Trigonal BaMgAu2Zn2 from first principles

This crystal was modelled from BaMgAu2Al2 (P-3m1) by replacing Al by Zn.

Method
r2SCAN: meta-GGA DFT (our DFT code), gave the structure
PBEsol: plane-wave DFT (our DFT code), relaxed for itself

Computing times, on virtual CPUs of a shared AMD EPYC server
Method | k-points | One run
r2SCAN (our DFT code) | 9×9×5 | 42 s on 1 CPU
PBEsol (our DFT code) | 9×9×5 | 21 s on 1 CPU
MGGAC (VASP) | 9×9×5 | not given
r2SCAN+D3(BJ) (GPAW) | 9×9×5 | not given
HSE06 (our DFT code) | 7×7×4 | 48 s on 4 CPUs
One run is the wall time to compute the 6-atom cell from scratch, at fixed geometry with those k-points, plus any analysis of its bands, orbitals and charges, which differs between methods.

The plasma energy is the unscreened one, from the bands' slopes on the Fermi surface, which was sampled on a fine grid of its own, and not on the k-mesh. It is not the plasmon's energy, which is shifted by transitions between bands. Among metals that have been measured, Drude fits to optical data mostly come within 10% of such values for simple and noble metals. They are up to about 40% lower for transition metals and their compounds, and lower still for strongly correlated ones. The mean over directions is a root mean square, and can be far from the value in any one direction: here the values in the basal plane and along c differ by a factor of up to 2.6. Spin-orbit coupling can matter with Au: in tests on metals with 5d elements, it lowered the plasma energy by 5% typically and 17% at most. The resistivity is only the part that phonons cause in a perfect, ordered crystal, by the Boltzmann equation with harmonic phonons and no thermal expansion. In tests, half of 74 compounds measured 1.1 to 2 times r2SCAN's value, or 1.2 to 2.1 times PBEsol's, in part from their defects. A quarter measured more, carbides often several times as much, and a few about a third less than was computed. Spin-orbit coupling is left out, and can matter with Au: in tests with Ta, W, Re, Ir and Pt, leaving it out put the resistivity 4 to 36% low. The mean over directions is the inverse of the mean conductivity, and is near a polycrystal's value.

Properties
Method | Formation energy (eV/atom) | Volume per atom (Å³) | Resistivity from phonons at 300 K (mean over directions), in μΩ cm | Drude plasma energy (mean over directions), in eV
r2SCAN | −0.551 | 22.50 | 18.9 | 5.28
PBEsol | −0.503 | 21.87 | 18.5 | 5.15

It has no band gap in r2SCAN. It has none in HSE06 either.

Stability
At 0 K, r2SCAN finds no imaginary vibration in a supercell of 108 atoms.

Structure
data_BaMgAu2Zn2
_symmetry_space_group_name_H-M 'P-3m1'
_symmetry_Int_Tables_number 164
_cell_length_a 4.525
_cell_length_b 4.525
_cell_length_c 7.612
_cell_angle_alpha 90
_cell_angle_beta 90
_cell_angle_gamma 120
loop_
_atom_site_label
_atom_site_fract_x
_atom_site_fract_y
_atom_site_fract_z
Mg1 0 0 0.5
Zn1 0.6667 0.3333 0.3227
Ba1 0 0 0
Au1 0.3333 0.6667 0.3168